Crystal record: Ta2NbCo9 (R3m)

This crystal was derived from Ta2WCo9 (R3m; itself made from TaCo3 by substitution) by replacing W by Nb.

Method
The geometry is from PBEsol (VASP, 450 eV cutoff) under symmetry constraints. Single-point runs followed with r2SCAN (VASP). Values from the machine-learned potential MACE-MPA-0 follow a separate relaxation.

Computing times, on virtual CPUs of a shared server
Method | k-points | One run
PBEsol (VASP) | 7×7×7 | 2.1 min on 2 CPUs
r2SCAN (VASP) | 7×7×7 | 5.4 min on 4 CPUs
MACE-MPA-0 | n/a | under 1 s on 1 CPU
One run is the wall time to compute the 12-atom cell from scratch, at fixed geometry with those k-points, plus any analysis of its bands, orbitals and charges, which differs between methods.

The density of states is a broadened average over interpolated bands, and can be 20% or more from the value at the Fermi level itself. The properties listed below are for a state with no moment on Co.

Structure
The crystal is trigonal (R3m). Its primitive cell in POSCAR format:
Ta2NbCo9
1.0
-2.5444 0 4.4071
-5.0889 0 0
2.5444 -6.1634 -1.469
Co Ta Nb
9 2 1
Direct
0.4999 0.4999 0
0.4999 0.0002 0
0.0002 0.4999 0
0.7583 0.2861 0.3305
0.2861 0.2861 0.3305
0.2861 0.7583 0.3305
0.7135 0.2427 0.6697
0.2427 0.7135 0.6697
0.7135 0.7135 0.6697
0.9998 0.9998 0.9993
0.7815 0.7815 0.3445
0.2185 0.2185 0.6556

Properties
Property | PBEsol | MACE-MPA-0 | r2SCAN
Formation energy (eV/atom) | −0.261 | −0.202 | n/a
Volume per atom (Å³) | 11.52 | 12.19 | n/a
Bulk modulus (GPa) | n/a | 237 | n/a
Density of states within 0.4 eV of E_F (states/eV per atom) | 1.08 | n/a | 0.87

It has no band gap in PBEsol, and the states at the Fermi level are mainly Co d.

Stability
At 0 K, MACE-MPA-0 finds no imaginary vibration in a supercell of 48 atoms.